Relaxed structures: MnFe2Ni3

Biaxial strain was applied to MnFe2Ni3 in the (001) plane. Positive strain is tensile. Indices refer to the conventional cell of the ordered crystal (P2/m). On the tetragonal axes of the simpler crystal in which Mn and Fe aren't told apart, (001) is of the type {101}. The atoms and the rest of the lattice relaxed, so that the only stress is the imposed one.

MnFe2Ni3 (P2/m), spin-polarized, relaxed in PBE (VASP):
{"group": "P2/m", "cell": {"a": 4.342, "b": 2.591, "c": 6.203, "beta": 91.83}, "sites": [["Fe", "2m", 0.1535, 0, 0.339], ["Mn", "1d", 0.5, 0, 0], ["Ni", "1b", 0, 0.5, 0], ["Ni", "2n", 0.3425, 0.5, 0.6658]]}

MnFe2Ni3 (P2/m), +1% biaxial strain in the (001) plane, spin-polarized, relaxed in PBE (VASP):
{"group": "P2/m", "cell": {"a": 4.385, "b": 2.617, "c": 6.167, "beta": 92.0}, "sites": [["Fe", "2m", 0.1529, 0, 0.3389], ["Mn", "1d", 0.5, 0, 0], ["Ni", "1b", 0, 0.5, 0], ["Ni", "2n", 0.3425, 0.5, 0.6655]]}

MnFe2Ni3 (P2/m), +2% biaxial strain in the (001) plane, spin-polarized, relaxed in PBE (VASP):
{"group": "P2/m", "cell": {"a": 4.429, "b": 2.642, "c": 6.131, "beta": 92.14}, "sites": [["Fe", "2m", 0.1523, 0, 0.3388], ["Mn", "1d", 0.5, 0, 0], ["Ni", "1b", 0, 0.5, 0], ["Ni", "2n", 0.3425, 0.5, 0.6652]]}

MnFe2Ni3 (P2/m), +3% biaxial strain in the (001) plane, spin-polarized, relaxed in PBE (VASP):
{"group": "P2/m", "cell": {"a": 4.472, "b": 2.668, "c": 6.093, "beta": 92.29}, "sites": [["Fe", "2m", 0.1517, 0, 0.3388], ["Mn", "1d", 0.5, 0, 0], ["Ni", "1b", 0, 0.5, 0], ["Ni", "2n", 0.3424, 0.5, 0.6647]]}

MnFe2Ni3 (P2/m), +3% biaxial strain in the (001) plane, other dimensions held, spin-polarized, relaxed in PBE (VASP):
{"group": "P2/m", "cell": {"a": 4.472, "b": 2.668, "c": 6.203, "beta": 91.89}, "sites": [["Fe", "2m", 0.1518, 0, 0.3393], ["Mn", "1d", 0.5, 0, 0], ["Ni", "1b", 0, 0.5, 0], ["Ni", "2n", 0.3424, 0.5, 0.665]]}
